Relaxed structures: In6TeS2Se3

Biaxial strain was applied to a sheet of In6TeS2Se3 in its plane. Positive strain is tensile. Only the atoms relaxed in the strained cells.

A sheet of In6TeS2Se3, -1.2% biaxial strain in its plane, relaxed in PBE (VASP):
12
Lattice="0 6.9695 0 -6.0358 -3.4848 0 0 0 18.3073" pbc="T T F"
Se -2.012 -1.162 6.368
Se -4.024 2.323 6.368
Se 0 2.323 6.402
In -4.013 0.006 7.689
In -2.022 3.491 7.689
In 0 6.957 7.689
In -3.963 0.035 10.51
In -2.073 3.52 10.51
In 0 6.899 10.51
S -2.012 -1.162 11.645
S -4.024 2.323 11.645
Te 0 2.323 12.061

A sheet of In6TeS2Se3, +1.2% biaxial strain in its plane, relaxed in PBE (VASP):
12
Lattice="0 7.1388 0 -6.1824 -3.5694 0 0 0 18.3073" pbc="T T F"
Se -2.061 -1.19 6.413
Se -4.122 2.38 6.413
Se 0 2.38 6.464
In -4.106 0.009 7.686
In -2.077 3.579 7.686
In 0 7.12 7.686
In -4.045 0.044 10.513
In -2.137 3.613 10.513
In 0 7.051 10.513
S -2.061 -1.19 11.602
S -4.122 2.38 11.602
Te 0 2.38 11.994

A sheet of In6TeS2Se3, +2.4% biaxial strain in its plane, relaxed in PBE (VASP):
12
Lattice="0 7.2235 0 -6.2557 -3.6117 0 0 0 18.3073" pbc="T T F"
Se -2.085 -1.204 6.435
Se -4.17 2.408 6.435
Se 0 2.408 6.497
In -4.151 0.011 7.685
In -2.104 3.623 7.685
In 0 7.201 7.685
In -4.087 0.048 10.515
In -2.168 3.66 10.515
In 0 7.128 10.515
S -2.085 -1.204 11.579
S -4.17 2.408 11.579
Te 0 2.408 11.963
